Cd4MgZnN4 (P4/mmm)

This crystal was derived from Cd2ZnN2 (I4/mmm; itself made from Ca2ZnN2 by substitution) by making a 1 + 1 superlattice of Zn and Mg (001) planes (on the ordered crystal's own axes).

Method
VASP relaxed the cell in PBEsol, with PBE PAW potentials (N, Mg, Zn, Cd), a 520 eV cutoff, Gaussian smearing of 0.1 eV. A copy was also relaxed with the machine-learned potential SevenNet-l3i5.

Computing times, on virtual CPUs of a shared server
Method | k-points | One run
PBEsol (VASP) | 10×10×3 | 3.5 min on 1 CPU
TPSS (VASP) | 10×10×3 | 11 min on 4 CPUs
SevenNet-l3i5 | n/a | under 1 s on 1 CPU
One run is the wall time to compute the 10-atom cell from scratch, at fixed geometry with those k-points, plus any analysis of its bands, orbitals and charges, which differs between methods.

A machine-learned potential finds that this structure, once disturbed, distorts and gains at least 111 meV per atom. The density of states is a broadened average over interpolated bands, and can be 20% or more from the value at the Fermi level itself.

Properties
Method | Formation energy (eV/atom) | Volume per atom (Å³) | Bulk modulus (GPa) | Density of states within 0.4 eV of E_F (states/eV per atom)
PBEsol | 0.360 | 14.72 | n/a | 0.18
SevenNet-l3i5 | 0.400 | 15.49 | 84 | n/a

It has no band gap in PBEsol. Local-orbital PBEsol in the program SIESTA disagrees on the formation energy, giving 0.134 eV/atom.

Stability
At 0 K, SevenNet-l3i5 finds it unstable, with imaginary vibration in a supercell of 40 atoms (down to 149i cm⁻¹). In PBEsol it is unstable against its elements.

Structure
The crystal is tetragonal (P4/mmm). Its primitive cell in POSCAR format:
Cd4MgZnN4
1.0
3.3792 0 0
0 3.3792 0
0 0 12.894
N Mg Zn Cd
4 1 1 4
Direct
0 0 0.152
0.5 0.5 0.6423
0.5 0.5 0.3577
0 0 0.848
0 0 0
0.5 0.5 0.5
0 0 0.3364
0.5 0.5 0.8294
0.5 0.5 0.1706
0 0 0.6636